Relaxed structures: Na2S

Films of Na2S with (010) faces were cut to different thicknesses. Each has the bulk's composition, and bare surfaces. The in-plane lattice was held at the bulk's, and all atoms relaxed.

Na2S (Pnma), relaxed in PBE (GPAW):
{"group": "Pnma", "cell": {"a": 7.163, "b": 4.328, "c": 8.401}, "sites": [["Na", "4c", 0.0215, 0.25, 0.8338], ["Na", "4c", 0.1446, 0.25, 0.4272], ["S", "4c", 0.2471, 0.75, 0.6126]]}

The (010) surface of Na2S (Pnma), 4.3 Å film, relaxed in PBE (GPAW):
12
Lattice="8.4013 0 0 0 7.1628 0 0 0 15.161" pbc="T T F"
Na 3.3 0.763 6.342
Na 0.901 4.344 6.342
Na 7.121 0.478 6.715
Na 5.481 4.06 6.715
S 0.966 1.816 7.11
S 3.235 5.397 7.11
S 5.166 1.765 8.051
S 7.436 5.347 8.051
Na 2.921 3.103 8.446
Na 1.28 6.685 8.446
Na 7.5 2.818 8.819
Na 5.102 6.4 8.819

The (010) surface of Na2S (Pnma), 6.5 Å film, relaxed in PBE (GPAW):
18
Lattice="8.4013 0 0 0 7.1628 0 0 0 17.3221" pbc="T T F"
Na 3.056 0.778 5.968
Na 1.145 4.359 5.968
S 0.678 1.788 6.45
S 3.523 5.369 6.45
Na 6.89 0.311 6.893
Na 5.712 3.892 6.893
S 5.17 1.813 8.661
Na 7.979 2.752 8.661
Na 2.883 3.441 8.661
S 7.432 5.395 8.661
Na 4.623 6.333 8.661
Na 1.318 7.022 8.661
Na 6.89 0.311 10.429
Na 5.712 3.892 10.429
S 0.678 1.788 10.872
S 3.523 5.369 10.872
Na 3.056 0.778 11.354
Na 1.145 4.359 11.354

The (010) surface of Na2S (Pnma), 8.6 Å film, relaxed in PBE (GPAW):
24
Lattice="8.4013 0 0 0 7.1628 0 0 0 19.4831" pbc="T T F"
Na 3.305 0.764 6.175
Na 0.896 4.346 6.175
S 0.852 1.715 6.664
S 3.349 5.297 6.664
Na 6.998 0.264 6.853
Na 5.604 3.846 6.853
S 5.093 1.648 8.387
Na 2.727 3.19 8.39
S 7.509 5.23 8.387
Na 1.473 6.772 8.39
Na 7.788 2.509 8.783
Na 4.814 6.09 8.783
Na 3.587 1.073 10.701
Na 0.613 4.654 10.701
Na 6.928 0.391 11.093
S 0.892 1.933 11.096
Na 5.674 3.973 11.093
S 3.309 5.514 11.096
Na 2.797 3.317 12.63
Na 1.404 6.899 12.63
S 5.052 1.866 12.819
S 7.55 5.448 12.819
Na 7.506 2.817 13.308
Na 5.096 6.398 13.308

The (010) surface of Na2S (Pnma), 10.8 Å film, relaxed in PBE (GPAW):
30
Lattice="8.4013 0 0 0 7.1628 0 0 0 21.6442" pbc="T T F"
Na 3.187 0.855 6.104
Na 1.013 4.436 6.104
S 0.751 1.813 6.544
S 3.45 5.395 6.544
Na 6.949 0.315 6.888
Na 5.653 3.897 6.888
Na 2.752 3.388 8.542
Na 1.449 6.969 8.542
S 5.116 1.773 8.57
S 7.486 5.354 8.57
Na 7.834 2.62 8.717
Na 4.768 6.202 8.717
Na 7.111 0.111 10.822
Na 3.553 1.056 10.822
S 0.947 1.808 10.822
Na 5.491 3.692 10.822
Na 0.648 4.637 10.822
S 3.254 5.389 10.822
Na 7.834 2.62 12.927
Na 4.768 6.202 12.927
S 5.116 1.773 13.074
Na 2.752 3.388 13.103
S 7.486 5.354 13.074
Na 1.449 6.969 13.103
Na 6.949 0.315 14.756
Na 5.653 3.897 14.756
S 0.751 1.813 15.1
S 3.45 5.395 15.1
Na 3.187 0.855 15.54
Na 1.013 4.436 15.54
